Relaxed structures: In

In pure In, one In atom in 32 was replaced by Na or La. All runs used one cell of 32 atoms, in which the atoms and the lattice relaxed.

Na substituting for In in In (Im-3m), 1 in 32, relaxed in r2SCAN (VASP):
{"group": "Fm-3m", "cell": {"a": 15.058}, "sites": [["In", "4a", 0, 0, 0], ["In", "8c", 0.25, 0.25, 0.25], ["In", "24d", 0, 0.25, 0.25], ["In", "24e", 0, 0, 0.2602], ["In", "32f", 0.123, 0.123, 0.123], ["In", "32f", 0.1291, 0.1291, 0.3709], ["Na", "4b", 0, 0, 0.5]]}

Na substituting for In in In (Im-3m), 1 in 32, relaxed in PBEsol (GPAW):
{"group": "Fm-3m", "cell": {"a": 14.831}, "sites": [["In", "4a", 0, 0, 0], ["In", "8c", 0.25, 0.25, 0.25], ["In", "24d", 0, 0.25, 0.25], ["In", "24e", 0, 0, 0.2572], ["In", "32f", 0.1237, 0.1237, 0.1237], ["In", "32f", 0.128, 0.128, 0.372], ["Na", "4b", 0, 0, 0.5]]}

La substituting for In in In (Im-3m), 1 in 32, relaxed in r2SCAN (VASP):
{"group": "Fm-3m", "cell": {"a": 15.043}, "sites": [["In", "4a", 0, 0, 0], ["In", "8c", 0.25, 0.25, 0.25], ["In", "24d", 0, 0.25, 0.25], ["In", "24e", 0, 0, 0.259], ["In", "32f", 0.1227, 0.1227, 0.1227], ["In", "32f", 0.1312, 0.1312, 0.3688], ["La", "4b", 0, 0, 0.5]]}

La substituting for In in In (Im-3m), 1 in 32, relaxed in PBEsol (GPAW):
{"group": "Fm-3m", "cell": {"a": 14.82}, "sites": [["In", "4a", 0, 0, 0], ["In", "8c", 0.25, 0.25, 0.25], ["In", "24d", 0, 0.25, 0.25], ["In", "24e", 0, 0, 0.2583], ["In", "32f", 0.123, 0.123, 0.123], ["In", "32f", 0.1305, 0.1305, 0.3695], ["La", "4b", 0, 0, 0.5]]}
